Relaxed structures from a DFT study of interstitial Si in GaAs (F-43m)

They can include metastable forms and reference structures, such as a clean host or a free molecule. Learned potentials proposed many of the starting structures, and made any amorphous part.

A periodic cell (As27Ga27Si, charge +2), relaxed in r2SCAN:
55
Lattice="-8.502 0 8.502 0 8.502 8.502 -8.502 8.502 0" pbc="T T T"
Ga -2.913 5.712 2.918
Ga -5.61 8.412 2.892
Ga -8.5 11.326 2.951
As -4.248 4.205 4.253
As -7.111 7.065 4.253
As -9.938 9.891 4.276
Ga -5.578 5.715 5.588
Ga -2.893 8.405 5.61
Ga -8.497 8.498 5.678
Ga -11.32 11.327 5.688
Ga -5.685 11.314 5.682
Ga -8.51 14.148 5.694
As -7.055 4.246 7.057
As -9.945 7.094 7.06
As -4.247 7.064 7.115
As -12.733 9.89 7.069
As -7.09 9.905 7.091
As -9.911 12.732 7.098
Si -8.508 2.853 8.493
Ga -8.504 5.771 8.497
Ga -11.328 8.499 8.507
Ga -5.68 8.496 8.495
Ga -14.052 11.326 8.508
Ga -8.504 11.312 8.504
Ga -2.956 11.324 8.5
Ga -11.314 14.148 8.499
Ga -5.689 14.146 8.511
Ga -8.506 16.894 8.506
As -9.944 4.247 9.945
As -12.752 7.064 9.892
As -7.065 7.092 9.941
As -15.561 9.882 9.947
As -9.918 9.905 9.917
As -4.279 9.888 9.939
As -7.096 12.733 9.912
As -12.729 12.771 9.941
As -9.937 15.567 9.944
Ga -8.511 8.496 11.324
Ga -11.325 11.316 11.323
Ga -5.686 11.331 11.32
Ga -8.495 14.148 11.32
Ga -14.166 14.166 11.345
Ga -11.345 16.996 11.344
As -7.068 9.888 12.726
As -9.942 12.768 12.731
As -9.891 7.063 12.757
As -12.752 9.936 12.756
As -15.57 12.77 12.782
As -12.76 15.586 12.754
Ga -8.508 11.319 14.05
Ga -11.35 14.167 14.159
Ga -14.171 16.997 14.168
As -9.944 9.873 15.567
As -12.779 12.769 15.566
As -15.569 15.567 15.574

A periodic cell (As27Ga27Si, charge +4), relaxed in r2SCAN:
55
Lattice="-8.502 0 8.502 0 8.502 8.502 -8.502 8.502 0" pbc="T T T"
Ga -5.484 2.837 2.847
Ga -0.025 2.832 2.826
Ga -7.951 5.636 2.862
Ga -11.333 8.378 3.16
As -4.079 4.224 4.247
As -9.83 9.888 4.3
As -6.883 7.147 4.374
Ga -8.314 3.139 5.347
Ga -5.727 0.101 5.706
Ga -5.484 5.613 5.656
Ga -11.369 5.741 5.701
Ga -0.042 5.684 5.66
Ga -8.445 8.491 5.73
Ga -11.252 11.295 5.709
As -7.016 4.332 7.042
As -9.899 7.094 7.079
As -12.727 9.915 7.081
As -7.026 9.918 7.108
As -9.856 12.729 7.117
As -4.112 7.101 7.207
Si -8.435 0.259 8.257
Ga -5.709 2.788 8.409
Ga -11.235 2.958 8.445
Ga -14.098 5.725 8.493
Ga -8.473 5.708 8.47
Ga -11.308 8.508 8.484
Ga -5.689 8.482 8.54
Ga -8.464 11.301 8.515
Ga -11.354 13.904 8.607
Ga -2.338 8.292 8.681
As -6.878 12.644 9.84
As -9.848 4.287 9.908
As -12.689 7.094 9.909
As -7.096 7.084 9.928
As -4.017 9.742 9.883
As -15.633 9.883 9.878
As -9.914 9.93 9.897
As -12.912 12.666 9.94
As -10.024 14.992 10.523
Ga -11.264 5.695 11.31
Ga -14.094 8.492 11.296
Ga -8.497 8.532 11.293
Ga -11.38 11.306 11.252
Ga -5.744 5.654 11.355
As -10.087 12.981 12.511
As -7.014 9.959 12.632
As -9.878 7.116 12.73
As -12.764 9.969 12.742
As -15.628 12.743 12.773
As -12.918 15.555 12.867
Ga -11.276 8.558 14.078
Ga -14.189 11.355 14.164
As -9.769 10.171 15.34
As -12.757 12.764 15.551
As -15.654 15.644 15.613

A periodic cell (As27Ga27Si), relaxed in r2SCAN:
55
Lattice="-8.502 0 8.502 0 8.502 8.502 -8.502 8.502 0" pbc="T T T"
Ga -2.847 2.847 0.016
Ga -0.055 0.028 0.056
Ga -2.867 0.032 2.839
Ga -2.78 5.637 2.91
Ga -5.808 8.486 3.013
As -9.934 9.969 4.238
As -4.284 4.269 4.265
As -7.214 7.017 4.289
Ga -2.769 2.933 5.633
Ga -5.702 5.688 5.672
Ga -8.552 8.524 5.666
Ga -2.864 8.512 5.69
Ga -5.694 11.354 5.707
As -7.195 4.293 7.015
As -9.92 7.018 7.01
As -12.699 9.918 6.963
As -4.302 7.098 7.09
As -7.128 9.927 7.089
As -9.915 12.807 7.116
Ga -8.54 5.684 8.515
Ga -2.872 5.708 8.505
Ga -11.221 8.421 8.46
Ga -5.707 8.523 8.511
Ga -8.526 11.344 8.512
Ga -5.693 14.164 8.523
Ga -5.818 3.098 8.557
As -13.614 9.309 9.193
As -9.912 4.245 9.948
As -7.122 7.1 9.922
As -9.934 9.907 9.903
As -4.287 9.944 9.926
As -7.127 12.758 9.93
As -12.789 12.853 9.939
As -9.989 15.598 9.925
As -12.734 6.976 9.98
Si -15.753 9.888 9.971
Ga -11.494 11.238 11.249
Ga -8.532 8.514 11.348
Ga -5.706 11.353 11.346
Ga -8.614 14.129 11.316
Ga -5.699 5.728 11.371
Ga -16.967 11.39 11.399
As -10.036 12.679 12.685
As -9.913 7.104 12.805
As -12.818 9.897 12.815
As -7.12 9.932 12.757
As -15.587 12.812 12.813
As -12.773 15.619 12.76
Ga -8.6 11.314 14.135
Ga -11.393 14.124 14.122
Ga -5.698 8.515 14.163
Ga -16.966 14.232 14.247
As -9.962 9.912 15.602
As -12.775 12.757 15.611
As -15.585 15.648 15.655

A periodic cell (As27Ga27Si, charge -2), relaxed in r2SCAN:
55
Lattice="-8.502 0 8.502 0 8.502 8.502 -8.502 8.502 0" pbc="T T T"
Ga -2.837 2.85 0.014
Ga -5.692 5.678 0.054
Ga -8.579 8.497 0.147
Ga -5.683 2.844 2.855
Ga -2.849 5.624 2.889
Ga -5.752 8.398 2.991
As -9.682 9.89 4.015
As -4.231 4.21 4.29
As -7.112 6.916 4.37
Ga -11.061 11.281 5.406
Ga -5.671 0.089 5.746
Ga -5.686 5.576 5.73
Ga -11.354 5.709 5.698
Ga -8.533 8.452 5.655
Ga -2.851 8.495 5.697
Ga -8.461 14.225 5.764
As -12.534 10.068 6.785
As -9.932 12.75 7.038
As -7.187 4.288 7.117
As -4.288 7.064 7.101
As -10.043 7.205 7.13
As -7.12 9.925 7.065
Ga -5.468 3.057 8.223
Ga -8.591 5.781 8.478
Ga -5.694 8.532 8.502
Ga -8.556 11.334 8.49
Ga -11.39 14.104 8.492
Ga -11.664 8.667 8.607
As -14.307 9.429 8.886
As -9.938 4.316 9.917
As -7.128 7.136 9.93
As -10.002 9.937 9.922
As -4.254 9.925 9.934
As -7.125 12.726 9.925
As -12.805 12.797 9.937
As -10.016 15.461 9.899
As -12.768 7.001 10.058
Si -16.049 9.562 10.48
Ga -8.298 3.088 11.194
Ga -11.421 11.33 11.343
Ga -11.309 16.983 11.32
Ga -5.66 5.769 11.353
Ga -8.574 8.533 11.357
Ga -8.557 14.13 11.361
As -9.931 7.071 12.795
As -12.794 9.884 12.785
As -7.126 9.936 12.777
As -9.991 12.734 12.785
As -15.548 12.872 12.809
As -12.759 15.655 12.781
Ga -8.556 11.325 14.201
Ga -14.178 11.351 14.174
As -9.934 9.889 15.64
As -12.776 12.772 15.615
As -15.601 15.656 15.666

A periodic cell (As27Ga27Si, charge -1, atomic moments summing to 0.5 μB), relaxed in r2SCAN:
55
Lattice="-8.502 0 8.502 0 8.502 8.502 -8.502 8.502 0" pbc="T T T"
Ga -5.688 5.699 0.016
Si -7.823 9.477 2.141
Ga -2.868 5.691 2.846
Ga -11.307 8.491 2.826
Ga -5.658 2.854 2.851
Ga -5.726 8.479 2.913
As -9.791 9.925 4.109
As -4.219 4.238 4.272
As -7.068 6.976 4.316
Ga -11.21 11.251 5.538
Ga -8.492 8.497 5.619
Ga -8.51 2.82 5.707
Ga -5.665 5.61 5.698
Ga -11.341 5.683 5.68
Ga -0.021 5.683 5.705
Ga -14.176 8.532 5.732
Ga -2.855 8.501 5.682
As -12.639 9.987 6.976
As -7.129 4.287 7.109
As -9.928 7.137 7.066
As -4.271 7.073 7.096
As -7.102 9.934 7.067
As -9.951 12.735 7.052
Ga -5.513 3.047 8.385
Ga -11.341 2.859 8.513
Ga -2.885 5.603 8.488
Ga -8.524 5.751 8.495
Ga -11.371 8.53 8.495
Ga -5.672 8.537 8.496
Ga -8.521 11.358 8.489
Ga -8.621 16.956 8.579
As -14.636 9.398 8.929
As -9.961 4.354 9.892
As -7.093 7.137 9.932
As -9.937 9.937 9.92
As -4.242 9.929 9.931
As -7.09 12.745 9.923
As -10.015 15.461 9.906
As -12.756 7.095 9.962
As -12.763 12.799 9.987
Ga -8.399 3.102 11.233
Ga -8.519 14.148 11.348
Ga -5.659 5.764 11.374
Ga -8.523 8.537 11.363
Ga -11.354 11.329 11.357
As -9.934 7.097 12.768
As -12.785 9.919 12.767
As -7.081 9.935 12.78
As -9.931 12.737 12.786
As -15.564 12.861 12.793
As -12.737 15.643 12.788
Ga -14.184 11.367 14.169
As -9.939 9.91 15.623
As -12.767 12.776 15.601
As -15.65 15.591 15.603

A periodic cell (As27Ga27Si, charge +1, atomic moments summing to 0.5 μB), relaxed in r2SCAN:
55
Lattice="-8.502 0 8.502 0 8.502 8.502 -8.502 8.502 0" pbc="T T T"
Ga -8.483 5.643 2.84
Ga -5.702 8.492 2.799
Ga -11.323 8.475 2.852
Ga -8.51 11.319 2.911
Ga -2.922 5.733 2.95
As -7.075 7.071 4.245
As -4.228 4.207 4.275
As -9.919 9.881 4.282
Ga -5.552 5.729 5.587
Ga -2.899 8.417 5.608
Ga -14.155 8.477 5.682
Ga -8.48 8.478 5.675
Ga -11.304 11.307 5.7
Ga -5.67 11.302 5.669
Ga -8.488 14.137 5.694
As -6.995 4.275 7.027
As -9.948 7.091 7.059
As -4.229 7.062 7.118
As -12.723 9.883 7.085
As -7.077 9.893 7.095
As -9.897 12.726 7.108
Si -8.704 3.098 8.309
Ga -8.53 5.755 8.479
Ga -11.33 8.481 8.524
Ga -5.667 8.487 8.511
Ga -14.095 11.32 8.495
Ga -8.486 11.305 8.519
Ga -2.937 11.328 8.496
Ga -11.311 14.136 8.519
Ga -5.665 14.145 8.522
Ga -8.504 16.916 8.503
As -12.761 7.072 9.927
As -7.073 7.074 9.934
As -15.619 9.935 9.888
As -9.911 9.894 9.929
As -4.258 9.882 9.949
As -12.738 12.745 9.936
As -7.074 12.727 9.932
As -9.916 15.552 9.944
As -9.982 4.274 10.015
Ga -8.496 8.489 11.339
Ga -11.338 11.303 11.336
Ga -5.664 11.318 11.342
Ga -14.165 14.148 11.344
As -12.771 9.899 12.737
As -7.057 9.884 12.749
As -9.937 12.752 12.734
As -9.889 7.064 12.777
As -15.573 12.744 12.771
As -12.755 15.571 12.754
Ga -8.511 11.329 14.073
Ga -11.345 14.152 14.162
As -9.953 9.837 15.556
As -12.774 12.753 15.571
As -15.565 15.553 15.592

A periodic cell (As27Ga27Si, charge +3, atomic moments summing to 0.6 μB), relaxed in r2SCAN:
55
Lattice="-8.502 0 8.502 0 8.502 8.502 -8.502 8.502 0" pbc="T T T"
Ga -0.032 2.84 2.812
Ga -5.515 2.865 2.828
Ga -8.209 5.582 2.917
Ga -11.394 8.427 3.133
As -4.102 4.247 4.236
As -6.958 7.12 4.303
As -9.853 9.9 4.285
Ga -8.261 3.017 5.449
Ga -5.522 5.653 5.634
Ga -5.69 0.047 5.723
Ga -11.285 5.684 5.687
Ga -0.047 5.694 5.656
Ga -8.444 8.493 5.701
Ga -11.27 11.31 5.696
As -6.972 4.313 7.064
As -9.874 7.093 7.08
As -4.114 7.147 7.146
As -12.714 9.908 7.09
As -7.038 9.938 7.08
As -9.873 12.741 7.111
Si -8.482 0.268 8.243
Ga -5.681 2.779 8.449
Ga -11.231 2.969 8.41
Ga -14.132 5.728 8.508
Ga -8.437 5.702 8.466
Ga -11.282 8.511 8.492
Ga -5.677 8.509 8.5
Ga -8.457 11.32 8.511
Ga -11.419 13.928 8.551
Ga -2.303 8.233 8.79
As -4.033 9.805 9.837
As -9.85 4.299 9.889
As -12.699 7.109 9.9
As -7.049 7.087 9.915
As -15.648 9.881 9.863
As -9.881 9.928 9.907
As -6.95 12.701 9.877
As -12.86 12.639 9.971
As -10.195 15.065 10.451
Ga -11.27 5.705 11.297
Ga -14.125 8.492 11.294
Ga -8.453 8.529 11.293
Ga -11.287 11.328 11.317
Ga -5.709 5.648 11.355
As -9.872 7.126 12.711
As -6.957 9.921 12.655
As -12.76 9.97 12.716
As -9.894 12.8 12.702
As -15.63 12.752 12.764
As -12.867 15.52 12.886
Ga -11.261 8.583 14.064
Ga -14.171 11.365 14.149
As -9.76 10.169 15.334
As -12.763 12.793 15.548
As -15.666 15.654 15.621

A periodic cell (As27Ga27Si, charge +2), relaxed in r2SCAN:
55
Lattice="-8.502 0 8.502 0 8.502 8.502 -8.502 8.502 0" pbc="T T T"
Si -1.359 1.388 1.422
Ga -5.657 2.828 2.832
Ga -8.447 5.619 2.833
Ga -2.833 5.65 2.832
Ga -5.629 8.451 2.832
As -4.231 4.227 4.231
As -7.05 7.048 4.23
As -9.897 9.888 4.247
Ga -5.643 0.013 5.643
Ga -8.447 2.831 5.618
Ga -11.275 5.647 5.644
Ga -5.637 5.642 5.641
Ga -2.83 8.448 5.623
Ga -2.834 2.836 5.662
Ga -8.446 8.449 5.655
As -7.047 4.227 7.045
As -9.894 7.062 7.066
As -4.226 7.051 7.052
As -12.717 9.889 7.068
As -7.055 9.904 7.061
As -9.88 12.723 7.061
Ga -5.623 2.835 8.447
Ga -8.445 5.648 8.447
Ga -2.832 5.619 8.448
Ga -14.141 5.649 8.509
Ga -5.652 8.448 8.452
Ga -11.301 8.482 8.482
Ga -8.475 11.308 8.48
As -9.887 4.233 9.895
As -12.717 7.063 9.888
As -7.065 7.061 9.895
As -15.542 9.889 9.887
As -9.892 9.899 9.892
As -4.24 9.884 9.902
As -12.724 12.723 9.899
As -7.054 12.724 9.885
As -9.889 15.527 9.893
Ga -5.638 5.653 11.274
Ga -8.481 8.483 11.298
Ga -11.305 11.309 11.305
Ga -16.865 11.417 11.426
Ga -11.404 16.872 11.399
As -9.885 7.062 12.714
As -12.723 9.904 12.723
As -7.064 9.887 12.716
As -9.9 12.724 12.726
As -15.498 12.799 12.786
As -12.782 15.512 12.787
Ga -8.51 5.654 14.144
Ga -14.136 11.281 14.147
As -9.88 9.885 15.531
As -12.767 12.782 15.52
As -15.503 15.513 15.506
Ga -11.401 11.385 16.874
Ga -16.892 16.878 16.879

A periodic cell (As27Ga27Si, charge +2), relaxed in r2SCAN:
55
Lattice="-8.502 0 8.502 0 8.502 8.502 -8.502 8.502 0" pbc="T T T"
Ga -2.81 0.062 2.823
Ga -0.022 2.845 2.827
Ga -5.629 2.853 2.799
Ga -8.491 5.707 2.847
As -4.264 4.28 4.255
As -7.087 7.125 4.258
As -9.918 9.952 4.272
Ga -2.822 2.893 5.643
Ga -8.538 2.867 5.704
Ga -11.318 5.676 5.702
Ga -5.679 5.705 5.66
Ga -8.497 8.538 5.675
Ga -2.858 8.555 5.697
Ga -5.649 11.348 5.7
Ga -13.986 8.642 5.824
Ga -8.59 14.08 5.753
As -7.082 4.285 7.074
As -9.918 7.132 7.09
As -4.264 7.112 7.078
As -7.094 9.954 7.096
As -12.681 10.061 7.181
As -9.982 12.757 7.166
Ga -8.53 0.068 8.538
Ga -11.328 2.865 8.51
Ga -5.706 2.912 8.538
Ga -14.131 5.67 8.522
Ga -8.528 5.672 8.483
Ga -2.854 5.75 8.528
Ga -11.325 8.511 8.517
Ga -5.655 8.547 8.483
Ga -8.47 11.381 8.509
As -9.917 4.273 9.922
As -12.751 7.135 9.931
As -7.091 7.112 9.887
As -4.235 9.939 9.903
As -15.575 9.954 9.935
As -9.976 10.033 9.888
As -12.73 12.788 9.912
As -7.082 12.786 9.935
As -9.908 15.619 9.941
Ga -8.618 8.601 11.199
Ga -11.349 5.668 11.314
Ga -14.148 14.149 11.298
Ga -14.172 8.538 11.354
Ga -11.356 11.401 11.377
As -9.936 7.114 12.771
As -7.087 9.943 12.774
As -12.752 9.956 12.757
As -15.592 12.745 12.772
As -9.907 12.793 12.755
As -12.725 15.62 12.761
Si -7.1 7.25 12.882
As -9.931 9.945 15.603
As -12.74 12.771 15.599
As -15.594 15.623 15.617

A periodic cell (As27Ga27Si, charge +1, atomic moments summing to 0.5 μB), relaxed in r2SCAN:
55
Lattice="-8.502 0 8.502 0 8.502 8.502 -8.502 8.502 0" pbc="T T T"
Ga -0.065 2.85 2.835
Ga -2.856 5.649 2.814
Ga -5.677 8.473 2.816
As -4.283 4.242 4.212
As -7.104 7.073 4.238
As -9.931 9.908 4.244
Ga -2.837 2.853 5.609
Ga -5.671 5.668 5.64
Ga -0.058 5.658 5.611
Ga -2.894 8.471 5.639
Ga -5.697 11.323 5.65
Ga -8.517 8.489 5.655
Ga -8.36 2.639 5.809
As -7.067 4.29 7.109
As -9.932 7.076 7.071
As -4.274 7.06 7.077
As -12.768 9.903 7.063
As -7.105 9.906 7.069
As -9.936 12.744 7.063
Si -6.805 1.044 7.374
Ga -8.535 5.668 8.505
Ga -2.852 5.652 8.469
Ga -11.357 8.472 8.498
Ga -5.696 8.481 8.477
Ga -8.523 11.324 8.476
Ga -2.902 11.326 8.502
Ga -5.662 14.155 8.508
Ga -0.235 8.385 8.601
Ga -14.081 11.502 8.596
As -9.961 4.24 9.891
As -12.766 7.072 9.911
As -7.093 7.058 9.9
As -15.612 9.903 9.908
As -9.941 9.915 9.893
As -4.273 9.88 9.896
As -7.108 12.743 9.89
As -12.663 12.784 10.011
As -9.985 15.456 10.024
Ga -5.697 5.655 11.324
Ga -8.531 8.469 11.28
Ga -2.846 8.503 11.326
Ga -5.667 11.326 11.267
Ga -11.274 11.306 11.4
Ga -8.489 14.073 11.404
As -9.958 7.09 12.716
As -12.782 9.917 12.73
As -7.056 9.864 12.65
As -15.609 12.744 12.736
As -12.645 15.459 12.694
As -9.806 12.616 12.87
Ga -5.566 8.389 13.943
Ga -11.268 14.073 14.188
As -10.023 9.864 15.613
As -12.784 12.74 15.564
As -15.597 15.566 15.579

A periodic cell (As27Ga27Si, charge +1, atomic moments summing to 0.5 μB), relaxed in r2SCAN:
55
Lattice="-8.502 0 8.502 0 8.502 8.502 -8.502 8.502 0" pbc="T T T"
Ga -2.866 2.85 0.022
Ga -2.831 0.03 2.841
Ga -5.671 2.859 2.857
Ga -8.486 5.714 2.859
Ga -2.873 5.714 2.891
Ga -8.64 11.299 2.973
As -4.252 4.267 4.27
As -7.074 7.137 4.268
As -9.96 9.873 4.362
Ga -5.63 5.719 5.648
Ga -5.679 0.031 5.696
Ga -8.503 2.849 5.664
Ga -2.817 2.896 5.698
Ga -11.291 5.685 5.734
Ga -8.461 8.502 5.74
Ga -5.653 11.354 5.718
Ga -8.527 14.224 5.748
As -7.038 4.27 7.034
As -4.23 7.112 7.101
As -12.65 9.871 7.062
As -7.067 9.939 7.136
As -9.892 12.775 7.134
As -9.863 7.079 7.16
Ga -14.037 11.297 8.378
Ga -8.519 0.053 8.505
Ga -14.167 5.714 8.54
Ga -2.773 5.726 8.498
Ga -5.634 8.514 8.524
Ga -8.479 11.36 8.546
Ga -8.471 5.638 8.552
Ga -11.277 8.5 8.565
As -12.752 7.135 9.95
As -15.574 9.972 9.95
As -12.693 12.802 9.924
As -9.895 15.638 9.949
As -9.99 4.268 9.981
As -7.052 7.123 9.977
As -9.887 9.94 9.962
As -4.256 9.938 9.953
As -7.074 12.793 9.952
Si -6.949 4.136 10.055
Ga -8.506 8.514 11.399
Ga -14.138 8.558 11.386
Ga -11.309 11.355 11.373
Ga -14.072 14.269 11.473
As -9.928 7.108 12.799
As -7.074 9.937 12.775
As -12.731 9.967 12.796
As -15.604 12.796 12.838
As -9.906 12.803 12.775
As -12.683 15.651 12.844
Ga -11.328 8.537 14.202
As -9.927 9.973 15.604
As -12.754 12.804 15.619
As -15.577 15.637 15.631

A periodic cell (As27Ga27Si), relaxed in r2SCAN:
55
Lattice="-8.502 0 8.502 0 8.502 8.502 -8.502 8.502 0" pbc="T T T"
Ga -0.091 2.851 2.8
Ga -2.876 5.656 2.795
Ga -5.965 8.41 2.905
As -4.305 4.256 4.204
As -9.965 9.909 4.206
As -7.158 6.961 4.357
Ga -2.869 2.848 5.582
Ga -8.541 8.508 5.629
Ga -5.79 11.401 5.649
Ga -8.395 2.87 5.776
Ga -5.709 5.544 5.765
As -9.809 6.955 7.012
As -4.299 7.107 7.045
As -12.721 9.857 6.956
As -7.129 9.946 7.043
As -9.981 12.787 7.003
As -6.866 4.039 7.303
Ga -11.256 8.401 8.213
Ga -2.87 5.703 8.439
Ga -0.077 8.5 8.449
Ga -8.521 11.401 8.387
Ga -5.778 14.164 8.397
Ga -8.403 5.54 8.463
Ga -5.71 8.519 8.462
Ga -2.888 11.346 8.457
Ga -13.574 10.675 9.095
As -9.969 4.257 9.866
As -12.805 7.038 9.865
As -7.126 7.106 9.873
As -15.719 9.869 9.944
As -9.925 9.94 9.861
As -4.296 9.931 9.876
As -12.772 12.837 9.901
As -7.136 12.767 9.865
As -9.962 15.583 9.887
Si -12.123 9.232 10.558
Ga -5.732 5.702 11.3
Ga -8.533 8.518 11.296
Ga -2.885 8.505 11.285
Ga -5.715 11.346 11.285
Ga -8.541 14.183 11.302
Ga -11.28 11.614 11.387
As -9.995 7.126 12.678
As -7.124 9.943 12.711
As -15.673 12.789 12.692
As -12.784 15.58 12.71
As -12.812 9.942 12.751
As -9.822 12.796 12.85
Ga -8.596 5.709 14.08
Ga -11.376 8.516 14.139
Ga -5.719 8.495 14.095
Ga -11.372 14.179 14.134
As -9.965 9.947 15.546
As -12.81 12.767 15.538
As -15.669 15.614 15.507

A periodic cell (As27Ga27Si), relaxed in r2SCAN:
55
Lattice="-8.502 0 8.502 0 8.502 8.502 -8.502 8.502 0" pbc="T T T"
Ga -5.682 2.903 2.844
Ga -2.828 0.03 2.857
As -7.137 7.061 4.13
As -4.254 4.314 4.248
As -9.909 9.96 4.275
Ga -8.53 2.9 5.629
Ga -5.725 5.716 5.625
Ga -8.552 8.415 5.593
Ga -5.676 0.065 5.651
Ga -2.846 2.885 5.667
Si -6.111 9.25 6.169
As -4.326 7.217 7.01
As -9.976 12.88 7.049
As -7.104 4.291 7.058
As -9.965 7.059 7.052
As -12.759 9.972 7.078
As -7.826 9.443 7.836
Ga -8.527 0.074 8.483
Ga -11.319 2.895 8.511
Ga -5.679 2.896 8.486
Ga -8.508 5.698 8.493
Ga -14.154 5.784 8.494
Ga -2.909 5.786 8.469
Ga -11.322 8.551 8.473
Ga -8.562 11.594 8.542
Ga -5.643 8.501 8.705
As -9.9 4.287 9.948
As -12.733 7.16 9.914
As -15.598 9.976 9.902
As -9.922 9.985 9.883
As -12.768 12.819 9.894
As -7.04 12.85 9.903
As -9.945 15.651 9.891
As -7.082 7.026 10.009
As -4.23 10 9.962
Ga -11.335 11.355 11.25
Ga -11.336 5.723 11.325
Ga -14.179 8.553 11.31
Ga -8.513 8.556 11.302
Ga -8.55 14.164 11.273
Ga -16.983 11.372 11.363
Ga -14.17 14.141 11.398
As -12.743 10.015 12.647
As -9.921 7.152 12.729
As -7.101 9.975 12.732
As -9.961 12.78 12.697
As -15.586 12.765 12.827
As -12.763 15.622 12.76
Ga -11.343 8.608 14.087
Ga -11.346 14.183 14.144
Ga -8.51 5.749 14.155
Ga -14.055 11.471 14.234
As -9.941 9.986 15.558
As -12.712 12.86 15.637
As -15.597 15.663 15.577

A periodic cell (As27Ga27Si, charge -2), relaxed in r2SCAN:
55
Lattice="-8.502 0 8.502 0 8.502 8.502 -8.502 8.502 0" pbc="T T T"
Ga -5.659 2.911 2.773
Ga -2.967 0.247 2.968
As -4.221 4.284 4.226
As -7.091 7.064 4.22
As -9.863 9.997 4.258
Ga -8.495 8.495 5.646
Ga -5.709 0.179 5.712
Ga -2.77 2.912 5.662
Ga -5.657 5.681 5.662
As -9.896 7.05 7.043
As -12.669 9.948 7.042
As -7.048 4.204 7.062
As -4.21 7.062 7.095
As -7.052 9.908 7.054
As -9.869 12.786 7.086
Ga -8.47 5.636 8.472
Ga -11.301 8.475 8.457
Ga -5.638 8.499 8.491
Ga -14.142 11.243 8.456
Ga -8.477 11.318 8.476
Ga -11.333 14.107 8.545
Ga -8.582 16.848 8.606
As -9.88 4.217 9.887
As -12.73 7.067 9.869
As -7.037 7.054 9.893
As -15.598 9.86 9.866
As -9.883 9.886 9.892
As -4.254 10 9.864
As -12.779 12.62 9.859
As -7.085 12.783 9.87
As -10.034 15.543 10.041
Ga -11.283 5.677 11.29
Ga -14.162 8.482 11.299
Ga -8.448 8.476 11.308
Ga -16.945 11.304 11.305
Ga -11.302 11.299 11.317
Ga -8.537 14.105 11.337
Ga -14.066 14.205 11.296
Si -11.892 15.074 11.895
As -9.863 7.069 12.738
As -12.726 9.867 12.732
As -7.036 9.949 12.681
As -15.552 12.707 12.667
As -9.837 12.611 12.791
As -13.736 15.025 13.717
Ga -14.131 11.33 14.135
Ga -16.904 14.158 14.143
Ga -11.296 14.207 14.058
Ga -11.29 8.487 14.169
Ga -8.443 11.242 14.156
As -9.852 9.854 15.612
As -12.658 12.71 15.554
As -15.639 15.614 15.647
Ga -11.295 11.308 16.944
Ga -14.137 14.152 16.91

A periodic cell (As27Ga27Si, charge -2), relaxed in r2SCAN:
55
Lattice="-8.502 0 8.502 0 8.502 8.502 -8.502 8.502 0" pbc="T T T"
Ga -5.651 2.864 2.833
Ga -8.356 5.597 2.804
Ga -11.26 8.527 2.948
Ga -8.309 10.929 3.107
As -8.14 8.533 3.812
Si -6.657 6.828 3.875
As -4.424 4.46 4.247
As -10.343 10.241 4.439
Ga -8.464 2.843 5.689
Ga -14.142 8.478 5.667
Ga -5.649 11.238 5.674
Ga -8.483 14.123 5.679
Ga -3.147 3.13 5.757
Ga -5.775 5.892 5.782
Ga -8.95 8.852 5.93
As -7.051 4.282 7.105
As -9.875 6.98 7.099
As -12.73 9.91 7.079
As -7.099 9.885 7.131
As -9.941 12.774 7.118
As -4.192 7.116 7.17
Ga -11.226 8.469 8.408
Ga -14.113 11.326 8.441
Ga -16.909 8.477 8.532
Ga -8.487 11.307 8.481
Ga -11.243 2.815 8.573
Ga -8.485 5.575 8.604
Ga -5.644 8.513 8.561
Ga -11.246 14.212 8.591
As -12.548 7.006 9.763
As -15.405 9.9 9.826
As -7.062 12.685 9.813
As -9.893 9.892 9.907
As -12.713 12.737 9.908
As -7.054 7.052 9.96
As -4.211 9.918 9.975
As -9.844 15.595 9.998
As -9.761 4.075 10.086
Ga -13.93 8.394 11.152
Ga -11.268 5.595 11.326
Ga -11.306 11.318 11.343
Ga -8.479 8.487 11.354
Ga -14.144 14.103 11.359
As -12.712 9.866 12.721
As -9.857 12.734 12.721
As -9.893 7.058 12.77
As -7.052 9.918 12.762
As -15.551 12.683 12.793
As -12.726 15.539 12.765
Ga -11.301 8.504 14.194
Ga -11.306 14.106 14.153
As -9.848 9.893 15.614
As -12.68 12.647 15.578
As -15.543 15.534 15.581
Ga -14.09 14.103 16.959

A periodic cell (As27Ga27Si, charge +2), relaxed in r2SCAN:
55
Lattice="-8.502 0 8.502 0 8.502 8.502 -8.502 8.502 0" pbc="T T T"
Ga -8.474 5.641 2.833
Ga -2.839 5.638 2.832
Ga -5.646 8.444 2.846
Ga -0.035 2.828 2.854
As -4.246 4.221 4.237
As -7.094 7.056 4.257
As -9.917 9.881 4.259
Ga -2.821 2.827 5.638
Ga -5.646 5.641 5.637
Ga -0.031 5.615 5.639
Ga -2.852 8.443 5.641
Ga -11.34 5.641 5.699
Ga -8.499 8.476 5.674
Ga -5.676 11.304 5.671
Si -7.068 1.372 7.105
As -7.087 4.229 7.085
As -9.917 7.056 7.079
As -4.265 7.056 7.083
As -12.741 9.882 7.076
As -7.09 9.894 7.083
As -9.924 12.718 7.089
Ga -8.536 5.642 8.526
Ga -2.841 5.645 8.462
Ga -11.331 8.444 8.524
Ga -5.682 8.475 8.489
Ga -8.505 11.305 8.495
Ga -2.857 11.325 8.526
Ga -5.647 14.118 8.525
Ga -14.068 11.406 8.609
Ga -8.604 16.871 8.594
As -9.934 4.221 9.927
As -12.753 7.045 9.923
As -7.088 7.056 9.906
As -15.598 9.883 9.941
As -9.923 9.899 9.913
As -4.264 9.881 9.906
As -7.098 12.719 9.916
As -12.702 12.788 9.972
As -9.982 15.504 9.974
Ga -5.71 5.645 11.332
Ga -8.533 8.444 11.316
Ga -2.841 8.507 11.332
Ga -11.338 11.275 11.336
Ga -5.646 11.326 11.311
As -9.928 7.045 12.745
As -7.082 9.88 12.724
As -9.967 12.776 12.709
As -12.7 15.504 12.693
As -12.758 9.899 12.754
As -15.584 12.718 12.753
Ga -8.602 11.385 14.068
Ga -14.085 16.872 14.065
As -9.944 9.879 15.593
As -12.756 12.718 15.579
As -15.59 15.526 15.585
